Relaxed structures: CuZn2GaSe4

One point defect at a time was put into CuZn2GaSe4: Cu vacancy; Ga vacancy; Se vacancy (next to 1 Ga and 3 Zn). The perfect cell has 32 atoms. Its lattice was held, and the atoms relaxed.

A neutral Cu vacancy in CuZn2GaSe4 (R3m), 32-atom cell, relaxed in PBEsol:
{"group": "R3m", "cell": {"a": 7.972, "c": 38.768}, "sites": [["Cu", "9b", 0.1702, 0.3404, 0.3307], ["Ga", "3a", 0, 0, 0.7568], ["Ga", "9b", 0.004, 0.502, 0.7566], ["Se", "3a", 0, 0, 0.0635], ["Se", "3a", 0, 0, 0.3225], ["Se", "3a", 0, 0, 0.5712], ["Se", "3a", 0, 0, 0.82], ["Se", "9b", 0.0003, 0.5002, 0.8199], ["Se", "9b", 0.0011, 0.5006, 0.5713], ["Se", "9b", 0.1667, 0.3334, 0.3981], ["Se", "9b", 0.1715, 0.343, 0.6566], ["Zn", "3a", 0, 0, 0.2605], ["Zn", "3a", 0, 0, 0.51], ["Zn", "9b", 0.0011, 0.5005, 0.2621], ["Zn", "9b", 0.1669, 0.3337, 0.8435]]}

A neutral Cu vacancy in CuZn2GaSe4 (R3m), 32-atom cell, relaxed in r2SCAN:
{"group": "R3m", "cell": {"a": 8.028, "c": 39.018}, "sites": [["Cu", "9b", 0.0068, 0.5034, 0.5069], ["Ga", "3a", 0, 0, 0.7421], ["Ga", "9b", 0.1681, 0.3363, 0.0754], ["Se", "3a", 0, 0, 0.1783], ["Se", "3a", 0, 0, 0.4333], ["Se", "3a", 0, 0, 0.6797], ["Se", "3a", 0, 0, 0.9292], ["Se", "9b", 0.0074, 0.5037, 0.1776], ["Se", "9b", 0.1668, 0.3335, 0.7655], ["Se", "9b", 0.1668, 0.3337, 0.013], ["Se", "9b", 0.1672, 0.3344, 0.2624], ["Zn", "3a", 0, 0, 0.24], ["Zn", "3a", 0, 0, 0.9898], ["Zn", "9b", 0.0001, 0.5001, 0.9897], ["Zn", "9b", 0.1671, 0.3342, 0.5716]]}

A neutral Ga vacancy in CuZn2GaSe4 (R3m), 32-atom cell, relaxed in PBEsol:
{"group": "R3m", "cell": {"a": 7.972, "c": 38.768}, "sites": [["Cu", "3a", 0, 0, 0.503], ["Cu", "9b", 0.0036, 0.5018, 0.506], ["Ga", "9b", 0.1761, 0.3523, 0.5893], ["Se", "3a", 0, 0, 0.0699], ["Se", "3a", 0, 0, 0.3135], ["Se", "3a", 0, 0, 0.5681], ["Se", "3a", 0, 0, 0.8212], ["Se", "9b", 0.0002, 0.5001, 0.0698], ["Se", "9b", 0.0015, 0.5007, 0.8217], ["Se", "9b", 0.0029, 0.5014, 0.3194], ["Se", "9b", 0.174, 0.3481, 0.9025], ["Zn", "3a", 0, 0, 0.0071], ["Zn", "3a", 0, 0, 0.7584], ["Zn", "9b", 0.0216, 0.5108, 0.0069], ["Zn", "9b", 0.1669, 0.3339, 0.0923]]}

A neutral Ga vacancy in CuZn2GaSe4 (R3m), 32-atom cell, relaxed in r2SCAN:
{"group": "R3m", "cell": {"a": 8.028, "c": 39.018}, "sites": [["Cu", "3a", 0, 0, 0.4978], ["Cu", "9b", 0.1686, 0.3373, 0.8277], ["Ga", "9b", 0.0191, 0.5096, 0.7437], ["Se", "3a", 0, 0, 0.1792], ["Se", "3a", 0, 0, 0.4309], ["Se", "3a", 0, 0, 0.6852], ["Se", "3a", 0, 0, 0.9303], ["Se", "9b", 0.0002, 0.5001, 0.9303], ["Se", "9b", 0.0097, 0.5048, 0.4305], ["Se", "9b", 0.1674, 0.3347, 0.512], ["Se", "9b", 0.1678, 0.3356, 0.0141], ["Zn", "3a", 0, 0, 0.2418], ["Zn", "3a", 0, 0, 0.9929], ["Zn", "9b", 0.0006, 0.5003, 0.2413], ["Zn", "9b", 0.177, 0.354, 0.3263]]}

A neutral Se vacancy (next to 1 Ga and 3 Zn) in CuZn2GaSe4 (R3m), 32-atom cell, relaxed in PBEsol:
{"group": "R3m", "cell": {"a": 7.972, "c": 38.768}, "sites": [["Cu", "3a", 0, 0, 0.5001], ["Cu", "9b", 0.0009, 0.5004, 0.5025], ["Ga", "3a", 0, 0, 0.2928], ["Ga", "9b", 0.1733, 0.3466, 0.5887], ["Se", "3a", 0, 0, 0.0692], ["Se", "3a", 0, 0, 0.5661], ["Se", "3a", 0, 0, 0.8205], ["Se", "9b", 0.001, 0.5005, 0.8206], ["Se", "9b", 0.0014, 0.5007, 0.3184], ["Se", "9b", 0.0036, 0.5018, 0.0671], ["Se", "9b", 0.1765, 0.353, 0.9028], ["Zn", "3a", 0, 0, 0.0073], ["Zn", "3a", 0, 0, 0.7572], ["Zn", "9b", 0.0217, 0.5109, 0.0043], ["Zn", "9b", 0.1675, 0.335, 0.0916]]}
